Relaxed structures: Ti2Ni2In

Films of Ti2Ni2In with (100) faces were cut to different thicknesses. Each has the bulk's composition, and bare surfaces. The in-plane lattice was held at the bulk's, and all atoms relaxed.

Ti2Ni2In (P42/mnm), relaxed in PBEsol:
{"group": "P4_2/mnm", "cell": {"a": 6.843, "c": 6.175}, "sites": [["In", "4d", 0, 0.5, 0.25], ["Ni", "8j", 0.1266, 0.8734, 0.2163], ["Ti", "4f", 0.1784, 0.1784, 0], ["Ti", "4g", 0.1506, 0.1506, 0.5]]}

The (100) surface of Ti2Ni2In (P42/mnm), 3.4 Å film, relaxed in PBEsol:
10
Lattice="6.8431 0 0 0 6.1746 0 0 0 15.4412" pbc="T T F"
Ni 5.931 1.544 6.822
Ni 5.931 4.63 6.822
Ti 1.066 0 6.853
Ti 1.067 3.087 6.853
In 3.422 1.544 7.721
In 3.422 4.631 7.721
Ti 5.777 0 8.588
Ni 0.912 1.544 8.619
Ti 5.776 3.087 8.589
Ni 0.912 4.63 8.619

The (100) surface of Ti2Ni2In (P42/mnm), 6.8 Å film, relaxed in PBEsol:
20
Lattice="6.8431 0 0 0 6.1746 0 0 0 18.8628" pbc="T T F"
Ti 1.061 0 6.694
Ni 6.008 1.48 6.935
Ni 6.008 4.695 6.935
Ti 1.05 3.087 6.983
In 3.452 1.565 7.534
In 3.452 4.609 7.534
Ni 0.868 1.294 8.66
Ni 0.868 4.881 8.66
Ti 5.589 0 8.93
Ti 5.86 3.087 8.869
Ti 2.167 3.087 9.933
Ti 2.438 0 9.994
Ni 4.289 1.794 10.203
Ni 4.289 4.381 10.203
In 0.031 1.522 11.329
In 0.031 4.653 11.329
Ti 4.472 0 11.88
Ni 2.586 1.608 11.928
Ni 2.586 4.567 11.928
Ti 4.482 3.087 12.169

The (100) surface of Ti2Ni2In (P42/mnm), 10.3 Å film, relaxed in PBEsol:
30
Lattice="6.8431 0 0 0 6.1746 0 0 0 22.2844" pbc="T T F"
Ti 1.004 0 6.643
Ni 5.98 1.506 6.932
Ni 5.98 4.669 6.932
Ti 1.039 3.087 6.998
In 3.429 1.55 7.588
In 3.429 4.624 7.588
Ni 0.88 1.277 8.61
Ni 0.88 4.898 8.61
Ti 5.589 0 8.92
Ti 5.829 3.087 8.88
Ti 2.198 3.087 9.925
Ti 2.415 0 10.129
Ni 4.268 1.761 10.25
Ni 4.268 4.413 10.25
In 0 1.526 11.142
In 0 4.648 11.142
Ni 2.575 1.761 12.034
Ni 2.575 4.413 12.034
Ti 4.428 0 12.155
Ti 4.645 3.087 12.36
Ti 1.255 0 13.364
Ti 1.014 3.087 13.404
Ni 5.963 1.277 13.674
Ni 5.963 4.898 13.674
In 3.414 1.55 14.697
In 3.414 4.624 14.697
Ti 5.804 3.087 15.286
Ni 0.863 1.506 15.352
Ni 0.863 4.669 15.352
Ti 5.839 0 15.641

The (100) surface of Ti2Ni2In (P42/mnm), 13.7 Å film, relaxed in PBEsol:
40
Lattice="6.8431 0 0 0 6.1746 0 0 0 25.706" pbc="T T F"
Ti 1.029 0 6.652
Ni 5.989 1.481 6.934
Ni 5.989 4.694 6.934
Ti 1.039 3.087 6.997
In 3.44 1.552 7.577
In 3.44 4.622 7.577
Ni 0.889 1.278 8.616
Ni 0.889 4.896 8.616
Ti 5.606 0 8.921
Ti 5.835 3.087 8.878
Ti 2.208 3.087 9.907
Ti 2.41 0 10.144
Ni 4.286 1.743 10.237
Ni 4.286 4.431 10.237
In 0.007 1.538 11.165
In 0.007 4.637 11.165
Ni 2.569 1.769 11.998
Ni 2.569 4.405 11.998
Ti 4.448 0 12.181
Ti 4.654 3.087 12.347
Ti 1.232 0 13.359
Ti 1.026 3.087 13.525
Ni 5.991 1.318 13.708
Ni 5.991 4.857 13.708
In 3.428 1.55 14.541
In 3.428 4.625 14.541
Ni 0.865 1.344 15.469
Ni 0.865 4.83 15.469
Ti 5.832 3.087 15.562
Ti 5.63 0 15.799
Ti 2.414 0 16.828
Ti 2.184 3.087 16.785
Ni 4.31 1.809 17.09
Ni 4.31 4.365 17.09
In 0.018 1.535 18.129
In 0.018 4.64 18.129
Ti 4.46 0 18.709
Ni 2.567 1.606 18.772
Ni 2.567 4.568 18.772
Ti 4.45 3.087 19.054
